Computed properties of BaZnAsH (P3m1)

This crystal was modelled from BaZnPH (P3m1) by replacing P by As.

r2SCAN: meta-GGA DFT (VASP), gave the structure
HSE06: hybrid DFT (VASP), relaxed for itself

Computing times, on virtual CPUs of a shared Intel Xeon server
Method | k-points | One run
r2SCAN (VASP) | 8×8×6 | not given
rSCAN (GPAW) | 8×8×6 | 2.2 min on 2 CPUs
TASK (GPAW) | 8×8×6 | 57 s on 2 CPUs
DSH (VASP) | 4×4×3 | not given
HSE06 (VASP) | 4×4×3 | not given
RPA@r2SCAN (VASP) | n/a | not given
One run is the wall time to compute the 4-atom cell from scratch, at fixed geometry with those k-points, plus any analysis of its bands, orbitals and charges, which differs between methods. One run of DSH (VASP) leaves out the run for its permittivity. Semilocal runs correct the energies, forces and stresses of HSE06 (VASP) for a coarse k-mesh, and a single run's time leaves them out. The RPA's time for a cell covers about twenty starts of its program, on the primitive cell and several k-meshes, which count as one run.

A mobility here is the drift mobility that phonons alone allow, with no impurities, defects or alloy disorder; a Hall mobility can be 0.6 to 2 times that. It is from the Boltzmann equation at the r2SCAN geometry, with bands fitted to a separate HSE06 run and spin–orbit coupling added. The phonons and couplings are PBEsol's, as the program for them takes no meta-GGA. The phonons are adjusted to match the speeds of sound and zone-centre vibrations of r2SCAN (VASP), and PBEsol's permittivity is lowered by a rule tuned to measured ones. In tests with r2SCAN the mobility was 0.7 to 1.2 times the highest measured one for the purest crystals (Si, Ge, GaAs and InP). Across 33 crystals this ratio was typically 1.3, as it was with PBEsol, and between 0.8 and 5 in four cases out of five. A change of under about 10% can be numerical. The HSE06 k-mesh is coarse, which can put its gap about 0.05 eV off.

data_BaZnAsH
_symmetry_space_group_name_H-M 'P3m1'
_symmetry_Int_Tables_number 156
_cell_length_a 4.334
_cell_length_b 4.334
_cell_length_c 5.073
_cell_angle_alpha 90
_cell_angle_beta 90
_cell_angle_gamma 120
loop_
_atom_site_label
_atom_site_fract_x
_atom_site_fract_y
_atom_site_fract_z
H1 0.3333 0.6667 0.1186
As1 0.6667 0.3333 0.5498
Zn1 0.3333 0.6667 0.4569
Ba1 0 0 0.0051

At 0 K, r2SCAN finds no imaginary vibration at the zone centre. The RPA's numerical error is about 5 meV per atom in a crystal with a clear gap and 15 in one without, or at times three times that, so it doesn't resolve smaller differences. In RPA@r2SCAN (VASP), at the r2SCAN geometry, this crystal's formation energy from the elements is −0.847 eV/atom.

Band gap (eV): r2SCAN gives 1.42, HSE06 gives 1.84
Formation energy (eV/atom): r2SCAN gives −0.874, HSE06 gives −0.834
Volume per atom (Å³): r2SCAN gives 20.63, HSE06 gives 20.69
Electron mobility at 300 K (mean over directions), in cm²/(V s): r2SCAN gives 329

In r2SCAN the gap is indirect; the valence edge is mainly As p and H s; the conduction edge is mainly Zn s and As s. LDA in the program GPAW disagrees on the band gap, giving 0.84 eV. PBEsol in the program Quantum ESPRESSO disagrees on the band gap, giving 0.92 eV.